Relaxed structures: Sc2CuAgO4

Hydrostatic pressure was applied to Sc2CuAgO4. The atoms and the lattice relaxed at each pressure.

Sc2CuAgO4 (C2/m), at 1.5 GPa, relaxed in r2SCAN (VASP):
{"group": "C2/m", "cell": {"a": 24.338, "b": 3.208, "c": 5.541, "beta": 102.69}, "sites": [["Ag", "4i", 0.1257, 0, 0.4734], ["Cu", "4i", 0.1244, 0.5, 0.9508], ["O", "4i", 0.0403, 0, 0.3699], ["O", "4i", 0.0462, 0.5, 0.8805], ["O", "4i", 0.2026, 0.5, 0.0273], ["O", "4i", 0.2111, 0, 0.5567], ["Sc", "2a", 0, 0, 0], ["Sc", "2d", 0, 0.5, 0.5], ["Sc", "4i", 0.2458, 0, 0.2442]]}

Sc2CuAgO4 (C2/m), at 1.5 GPa, relaxed in PBEsol (VASP):
{"group": "C2/m", "cell": {"a": 24.122, "b": 3.191, "c": 5.51, "beta": 102.69}, "sites": [["Ag", "4i", 0.1259, 0, 0.4748], ["Cu", "4i", 0.1243, 0.5, 0.9485], ["O", "4i", 0.0406, 0, 0.3703], ["O", "4i", 0.046, 0.5, 0.88], ["O", "4i", 0.2026, 0.5, 0.0257], ["O", "4i", 0.2112, 0, 0.5581], ["Sc", "2a", 0, 0, 0], ["Sc", "2d", 0, 0.5, 0.5], ["Sc", "4i", 0.245, 0, 0.2434]]}

Sc2CuAgO4 (C2/m), at 3 GPa, relaxed in r2SCAN (VASP):
{"group": "C2/m", "cell": {"a": 24.289, "b": 3.194, "c": 5.516, "beta": 102.57}, "sites": [["Ag", "4i", 0.1257, 0, 0.4737], ["Cu", "4i", 0.1243, 0.5, 0.9505], ["O", "4i", 0.0405, 0, 0.3698], ["O", "4i", 0.0462, 0.5, 0.8802], ["O", "4i", 0.2025, 0.5, 0.027], ["O", "4i", 0.2111, 0, 0.5573], ["Sc", "2a", 0, 0, 0], ["Sc", "2d", 0, 0.5, 0.5], ["Sc", "4i", 0.2455, 0, 0.2439]]}

Sc2CuAgO4 (C2/m), at 3 GPa, relaxed in PBEsol (VASP):
{"group": "C2/m", "cell": {"a": 24.079, "b": 3.177, "c": 5.484, "beta": 102.59}, "sites": [["Ag", "4i", 0.1259, 0, 0.4751], ["Cu", "4i", 0.1243, 0.5, 0.9484], ["O", "4i", 0.0408, 0, 0.3703], ["O", "4i", 0.0461, 0.5, 0.8799], ["O", "4i", 0.2025, 0.5, 0.0251], ["O", "4i", 0.2111, 0, 0.5588], ["Sc", "2a", 0, 0, 0], ["Sc", "2d", 0, 0.5, 0.5], ["Sc", "4i", 0.2447, 0, 0.2431]]}

Sc2CuAgO4 (C2/m), at 4.5 GPa, relaxed in r2SCAN (VASP):
{"group": "C2/m", "cell": {"a": 24.242, "b": 3.181, "c": 5.492, "beta": 102.45}, "sites": [["Ag", "4i", 0.1258, 0, 0.4738], ["Cu", "4i", 0.1243, 0.5, 0.9501], ["O", "4i", 0.0406, 0, 0.3698], ["O", "4i", 0.0463, 0.5, 0.8799], ["O", "4i", 0.2024, 0.5, 0.0266], ["O", "4i", 0.211, 0, 0.5581], ["Sc", "2a", 0, 0, 0], ["Sc", "2d", 0, 0.5, 0.5], ["Sc", "4i", 0.2453, 0, 0.2436]]}

Sc2CuAgO4 (C2/m), at 4.5 GPa, relaxed in PBEsol (VASP):
{"group": "C2/m", "cell": {"a": 24.036, "b": 3.164, "c": 5.46, "beta": 102.48}, "sites": [["Ag", "4i", 0.126, 0, 0.4753], ["Cu", "4i", 0.1242, 0.5, 0.9481], ["O", "4i", 0.0409, 0, 0.3702], ["O", "4i", 0.0461, 0.5, 0.8796], ["O", "4i", 0.2023, 0.5, 0.0245], ["O", "4i", 0.2111, 0, 0.5597], ["Sc", "2a", 0, 0, 0], ["Sc", "2d", 0, 0.5, 0.5], ["Sc", "4i", 0.2444, 0, 0.2427]]}
